Relaxed structures: LaBi3

The outermost plane of Bi on both faces of a (100) film of LaBi3 was replaced by Mg, Sb or Pb. The film has 16 atoms in its cell. They relaxed, at the in-plane lattice that an earlier step gave it.

A (100) film of LaBi3, about 9 Å thick ({110} on the underlying tetragonal axes), relaxed in PBEsol:
16
Lattice="11.0299 0 0 0 4.688 0 0 0 20.0503" pbc="T T F"
Bi 0 2.344 6.253
Bi 2.461 0 6.532
Bi 8.569 0 6.532
La 5.515 2.344 6.797
La 0 0 8.835
Bi 2.766 2.344 8.759
Bi 8.264 2.344 8.759
Bi 5.515 0 8.874
Bi 0 2.344 11.177
La 5.515 2.344 11.215
Bi 2.749 0 11.291
Bi 8.281 0 11.291
La 0 0 13.253
Bi 3.054 2.344 13.518
Bi 7.976 2.344 13.518
Bi 5.515 0 13.798

A (100) film of LaBi3, about 9 Å thick ({110} on the underlying tetragonal axes), relaxed in r2SCAN:
16
Lattice="11.0299 0 0 0 4.688 0 0 0 20.0503" pbc="T T F"
Bi 0 2.344 6.097
Bi 2.451 0 6.422
Bi 8.579 0 6.422
La 5.515 2.344 6.752
Bi 2.779 2.344 8.678
Bi 8.251 2.344 8.678
La 0 0 8.76
Bi 5.515 0 8.882
Bi 0 2.344 11.169
La 5.515 2.344 11.29
Bi 2.736 0 11.373
Bi 8.294 0 11.373
La 0 0 13.299
Bi 3.064 2.344 13.628
Bi 7.965 2.344 13.628
Bi 5.515 0 13.954

A (100) film of LaBi3, about 9 Å thick ({110} on the underlying tetragonal axes), with Mg for the outermost Bi, relaxed in PBEsol:
16
Lattice="11.0299 0 0 0 4.688 0 0 0 20.5449" pbc="T T F"
Mg 0 2.344 6.629
Bi 2.573 0 6.764
Bi 8.457 0 6.764
La 5.515 2.344 7.001
Bi 2.671 2.344 9.007
Bi 8.359 2.344 9.007
Bi 5.515 0 9.085
La 0 0 9.215
La 5.515 2.344 11.33
Bi 2.844 0 11.538
Bi 8.186 0 11.538
Bi 0 2.344 11.46
La 0 0 13.544
Bi 2.942 2.344 13.78
Bi 8.088 2.344 13.78
Mg 5.515 0 13.916

A (100) film of LaBi3, about 9 Å thick ({110} on the underlying tetragonal axes), with Mg for the outermost Bi, relaxed in r2SCAN:
16
Lattice="11.0299 0 0 0 4.688 0 0 0 20.5449" pbc="T T F"
Mg 0 2.344 6.492
Bi 2.391 0 6.572
Bi 8.639 0 6.572
La 5.515 2.344 6.953
Bi 2.634 2.344 8.816
Bi 8.396 2.344 8.816
Bi 5.515 0 9.073
La 0 0 9.199
La 5.515 2.344 11.345
Bi 0 2.344 11.472
Bi 2.881 0 11.729
Bi 8.149 0 11.729
La 0 0 13.592
Bi 3.124 2.344 13.973
Bi 7.906 2.344 13.973
Mg 5.515 0 14.053

A (100) film of LaBi3, about 9 Å thick ({110} on the underlying tetragonal axes), with Sb for the outermost Bi, relaxed in PBEsol:
16
Lattice="11.0299 0 0 0 4.688 0 0 0 20.5449" pbc="T T F"
Sb 0 2.344 6.626
Bi 2.411 0 6.783
Bi 8.619 0 6.783
La 5.515 2.344 7.033
Bi 2.782 2.344 8.988
Bi 8.248 2.344 8.988
La 0 0 9.081
Bi 5.515 0 9.107
Bi 0 2.344 11.438
La 5.515 2.344 11.463
Bi 2.733 0 11.557
Bi 8.297 0 11.557
La 0 0 13.512
Bi 3.104 2.344 13.762
Bi 7.925 2.344 13.762
Sb 5.515 0 13.919

A (100) film of LaBi3, about 9 Å thick ({110} on the underlying tetragonal axes), with Sb for the outermost Bi, relaxed in r2SCAN:
16
Lattice="11.0299 0 0 0 4.688 0 0 0 20.5449" pbc="T T F"
Sb 0 2.344 6.464
Bi 2.394 0 6.67
Bi 8.636 0 6.67
La 5.515 2.344 6.979
Bi 2.801 2.344 8.902
Bi 8.229 2.344 8.902
La 0 0 9.008
Bi 5.515 0 9.109
Bi 0 2.344 11.436
La 5.515 2.344 11.537
Bi 2.714 0 11.643
Bi 8.316 0 11.643
La 0 0 13.566
Bi 3.121 2.344 13.874
Bi 7.909 2.344 13.874
Sb 5.515 0 14.081

A (100) film of LaBi3, about 9 Å thick ({110} on the underlying tetragonal axes), with Pb for the outermost Bi, relaxed in PBEsol:
16
Lattice="11.0299 0 0 0 4.688 0 0 0 20.5449" pbc="T T F"
Pb 0 2.344 6.506
Bi 2.518 0 6.742
Bi 8.511 0 6.742
La 5.515 2.344 7.023
Bi 2.672 2.344 8.966
Bi 8.358 2.344 8.966
Bi 5.515 0 9.09
La 0 0 9.186
La 5.515 2.344 11.359
Bi 0 2.344 11.455
Bi 2.843 0 11.579
Bi 8.187 0 11.579
La 0 0 13.522
Bi 2.996 2.344 13.803
Bi 8.033 2.344 13.803
Pb 5.515 0 14.039

A (100) film of LaBi3, about 9 Å thick ({110} on the underlying tetragonal axes), with Pb for the outermost Bi, relaxed in r2SCAN:
16
Lattice="11.0299 0 0 0 4.688 0 0 0 20.5449" pbc="T T F"
Pb 0 2.344 6.319
Bi 2.508 0 6.577
Bi 8.522 0 6.577
La 5.515 2.344 6.993
Bi 2.651 2.344 8.804
Bi 8.379 2.344 8.804
La 0 0 9.113
Bi 5.515 0 9.123
Bi 0 2.344 11.422
La 5.515 2.344 11.432
Bi 2.864 0 11.741
Bi 8.166 0 11.741
La 0 0 13.552
Bi 3.007 2.344 13.968
Bi 8.023 2.344 13.968
Pb 5.515 0 14.225
